Ni3O (P6322)

This crystal was modelled from Ni3N (P6322) by replacing N by O.

The geometry is from PBEsol (our DFT code, 420 eV cutoff) under symmetry constraints. Values from r2SCAN (our DFT code) and PBE (VASP) follow a separate relaxation.

Computing times, on virtual CPUs of a shared Intel Xeon (Granite Rapids) server
Method | k-points | One run
PBEsol (our DFT code) | 10×10×9 | 3.4 min on 2 CPUs
PBE (VASP) | 10×10×9 | not given
r2SCAN (our DFT code) | 10×10×9 | 3.3 min on 2 CPUs
One run is the wall time to compute the 8-atom cell from scratch, at fixed geometry with those k-points, plus any analysis of its bands, orbitals and charges, which differs between methods.

A machine-learned potential finds that this structure, once disturbed, distorts and gains at least 78 meV per atom. The density of states is a broadened average over interpolated bands, and can be 20% or more from the value at the Fermi level itself. The spins were started parallel, and another order may lie lower.

The crystal is hexagonal, P6322 (No. 182), with a = 4.685 Å, c = 4.177 Å. Its sites are O 2c (1/3, 2/3, 1/4); Ni 6g (0, 0.3084, 0).

Formation energy (eV/atom): PBEsol gives −0.050
Spin moment per atom (μB): PBEsol gives 0.23, r2SCAN gives 0.73, PBE gives 0.62
Volume per atom (Å³): PBEsol gives 9.92
Density of states at E_F (states/eV per atom): PBEsol gives 1.39, r2SCAN gives 0.86, PBE gives 1.31
Highest phonon at Γ (cm⁻¹): PBEsol gives 427

It has no band gap in PBEsol, and the states at the Fermi level are mainly Ni d.

At 0 K, PBEsol finds a vibration that is very soft or unstable.